Computed properties of Hg3SSe2 (Cc)

The starting structure is a calculated one from the Alexandria database (agm005602495).

We optimised the atoms and lattice with plane-wave r2SCAN in our DFT code, keeping the symmetry. For comparison we relaxed it with PBEsol (our DFT code) and the machine-learned potential PET-OMat-S.

Computing times, on virtual CPUs of a shared AMD EPYC server
Method | k-points | One run
r2SCAN (our DFT code) | 4×4×4 | 2.4 min on 1 CPU
r2SCAN (VASP) | 4×4×4 | not given
PBEsol (our DFT code) | 4×4×4 | 1.7 min on 1 CPU
HSE06 (our DFT code) | 2×2×2 | 2.6 min on 1 CPU
PET-OMat-S | n/a | under 1 s on 1 CPU
One run is the wall time to compute the 12-atom cell from scratch, at fixed geometry with those k-points, plus any analysis of its bands, orbitals and charges, which differs between methods. Semilocal runs correct the energies, forces and stresses of HSE06 (our DFT code) for a coarse k-mesh, and a single run's time leaves them out.

The formation energy's elemental references include the S8 molecule.

Formation energy (eV/atom): r2SCAN gives −0.244, PBEsol gives −0.204, PET-OMat-S gives −0.168
Volume per atom (Å³): r2SCAN gives 28.33, PBEsol gives 27.62, PET-OMat-S gives 29.50
Bulk modulus (GPa): PBEsol gives 54, PET-OMat-S gives 43
Shear modulus (GPa): PBEsol gives 15, PET-OMat-S gives 15
Debye temperature from elasticity (K): PBEsol gives 151, PET-OMat-S gives 154
Highest TO phonon at Γ (cm⁻¹): PBEsol gives 259, PET-OMat-S gives 233

It has no band gap in r2SCAN. The force field Stillinger-Weber disagrees on the highest TO phonon at Γ, giving 337 cm⁻¹.

At 0 K, PBEsol finds no imaginary vibration at the zone centre.

The crystal is monoclinic, Cc (No. 9), with a = 7.464 Å, b = 12.942 Å, c = 7.462 Å, β = 109.4°. Its sites are S 4a (0.381, 0.4189, 0.133); Se 4a (0.381, 0.0846, 0.134), 4a (0.382, 0.7477, 0.133); Hg 4a (0.001, 0.0780, 0.999), 4a (0.003, 0.2432, 0.512), 4a (0.015, 0.4167, 0.014).